Crystal record: Zr2ScRu3P3 (Amm2)

This crystal was modelled from ScRuP (P-62m) by replacing 66.7% of the Sc by Zr in an ordered pattern.

Method
The geometry is from PBE (VASP, 450 eV cutoff) under symmetry constraints. Single-point runs followed with rSCAN (Quantum ESPRESSO). Values from the machine-learned potential MACE-MPA-0 follow a separate relaxation.

Computing times, on virtual CPUs of a shared server
Method | k-points | One run
PBE (VASP) | 6×6×9 | not given
rSCAN (Quantum ESPRESSO) | 6×6×9 | 4.5 min on 6 CPUs
MACE-MPA-0 | n/a | under 1 s on 1 CPU
One run is the wall time to compute the 9-atom cell from scratch, at fixed geometry with those k-points, plus any analysis of its bands, orbitals and charges, which differs between methods.

The density of states is a broadened average over interpolated bands, and can be 20% or more from the value at the Fermi level itself. The formation energy's elemental references include orthorhombic P.

Structure
The crystal is orthorhombic (Amm2). Its primitive cell in POSCAR format:
Zr2ScRu3P3
1.0
6.5158 -0.0221 0
-3.277 5.6318 0
0 0 3.7519
P Sc Zr Ru
3 1 2 3
Direct
0.6647 0.335 0
0.335 0.6647 0
0.9984 0.9984 0.5
0.4146 0.4146 0.5
0.5854 0.0014 0.5
0.0014 0.5854 0.5
0 0.2439 0
0.2439 0 0
0.7565 0.7565 0

Stability
At 0 K, MACE-MPA-0 finds no imaginary vibration in a supercell of 72 atoms. Its PBE energy of mixing from ScRuP and ZrRuP in the P-62m structure is +7 meV/atom.

Properties
Formation energy (eV/atom): PBE gives −1.141, MACE-MPA-0 gives −1.138
Volume per atom (Å³): PBE gives 15.27, MACE-MPA-0 gives 15.30
Bulk modulus (GPa): MACE-MPA-0 gives 221
Density of states within 0.4 eV of E_F (states/eV per atom): PBE gives 0.53, rSCAN gives 0.48

It has no band gap in PBE, and the states at the Fermi level are mainly Ru d and Zr d.